Relaxed structures: YNbO4

In YNbO4 at 7.5 GPa, every Nb atom was replaced by V, Sb or Ta. Each began in the structure of YNbO4, and the atoms and the lattice relaxed at 7.5 GPa within its symmetry.

YNbO4 (Cmmm), at 7.5 GPa, relaxed in PBE (GPAW):
{"group": "Cmmm", "cell": {"a": 6.844, "b": 7.019, "c": 3.208}, "sites": [["Nb", "2d", 0, 0, 0.5], ["O", "4h", 0.2185, 0.5, 0.5], ["O", "4i", 0, 0.1797, 0], ["Y", "2b", 0, 0.5, 0]]}

YVO4 (Cmmm), at 7.5 GPa, relaxed in PBE (GPAW):
{"group": "Cmmm", "cell": {"a": 6.703, "b": 6.886, "c": 3.093}, "sites": [["O", "4h", 0.23, 0.5, 0.5], ["O", "4i", 0, 0.1764, 0], ["V", "2d", 0, 0, 0.5], ["Y", "2b", 0, 0.5, 0]]}

YSbO4 (Cmmm), at 7.5 GPa, relaxed in PBE (GPAW):
{"group": "Cmmm", "cell": {"a": 6.798, "b": 7.084, "c": 3.234}, "sites": [["O", "4h", 0.2163, 0.5, 0.5], ["O", "4i", 0, 0.181, 0], ["Sb", "2d", 0, 0, 0.5], ["Y", "2b", 0, 0.5, 0]]}

YTaO4 (Cmmm), at 7.5 GPa, relaxed in PBE (GPAW):
{"group": "Cmmm", "cell": {"a": 6.87, "b": 7.046, "c": 3.211}, "sites": [["O", "4h", 0.217, 0.5, 0.5], ["O", "4i", 0, 0.1798, 0], ["Ta", "2d", 0, 0, 0.5], ["Y", "2b", 0, 0.5, 0]]}
